Rb3V3O8 (P-3m1)

The starting structure is that of K3V3O8 (P-3m1), with K replaced by Rb.

VASP relaxed the atoms and the lattice in PBE+U, with PBE PAW potentials (O, V_pv, Rb_sv), a 520 eV cutoff, Gaussian smearing of 0.05 eV, U = 3.25 eV on V d and 5×5×3 k-points along the computed cell's own vectors. r2SCAN was run once at that geometry, with no U, from the same starting spins. The spins are collinear and spin–orbit coupling is left out, so no moment has an orbital part. An atom's moment is the part within a sphere round it, so the atoms' moments needn't add up to the cell's. In a test, such moments on V to Ni lay typically 0.2 to 0.4 μB from measured ordered moments. In a test, a search of spin orders like the one below ended with antiparallel spins for three in four known antiferromagnets, and with parallel ones for seven in eight ferromagnets.

Computing times, on virtual CPUs of a shared server
Method | k-points | Work | Runs | Total CPU time
PBE+U (VASP) | 5×5×3 | 1 cell of 14 atoms, relaxed | 17 | 25 h
r2SCAN (VASP) | 5×5×3 | 1 cell of 14 atoms, fixed geometry | 1 | 57 min
A total includes any relaxation, mostly from another method's geometry, and further runs for band edges, spin states, other properties or references, whose cells and meshes can differ.

The PBE+U formation energy is against the pure elements, each relaxed by the same method but with no U on V. It includes the fitted corrections of Wang et al. (2021) that the Materials Project uses: −0.687 eV for each O and −1.700 eV for each V. In a test on known compounds, such values lay typically 0.05 eV per atom from measured enthalpies, and over 0.18 in one case of ten. It doesn't show whether the crystal is stable against other compounds.

The crystal is trigonal, P-3m1 (No. 164), with a = 5.834 Å, c = 7.938 Å. These and the sites are of the conventional cell, and the computed one has 14 atoms.

Element | Site | Position | Spin moment in PBE+U (μB) | Spin moment in r2SCAN (μB)
O | 2d | 1/3, 2/3, 0.4328 | 0.00 | 0.01
O | 6i | 0.1674, 0.3347, 0.1492 | −0.01 | −0.03
V | 1a | 0, 0, 0 | 1.84 | 1.77
V | 2d | 1/3, 2/3, 0.2200 | 0.06 | 0.12
Rb | 1b | 0, 0, 1/2 | 0.00 | 0.00
Rb | 2d | 2/3, 1/3, 0.2154 | 0.00 | 0.00

Property | Method and value
Net spin moment of the 14-atom cell | PBE+U gives 2.00 μB, r2SCAN gives 1.99 μB
Formation energy | PBE+U gives −2.414 eV/atom
Volume | PBE+U gives 16.71 Å³ per atom

In PBE+U the state given has parallel spins, and a gap at the computed k-points. Its spins started with sizes of 3 μB on V. The crystal was first relaxed from a start with parallel spins, and two other patterns of signs were then tried at that geometry. The first state was taken further. The nearest other had antiparallel spins that cancel, and lay within 1 meV per atom of V of it, above or below. So small a difference leaves the true order open. While the symmetry was kept, the lowest of these states had partly filled d levels and no gap. So it was relaxed again with no symmetry, which lets the d orbitals fill otherwise. That lowered it by 30 meV per atom, and gave the structure and values here. The orders weren't compared again. Any distortions of under 0.02 Å were then averaged out.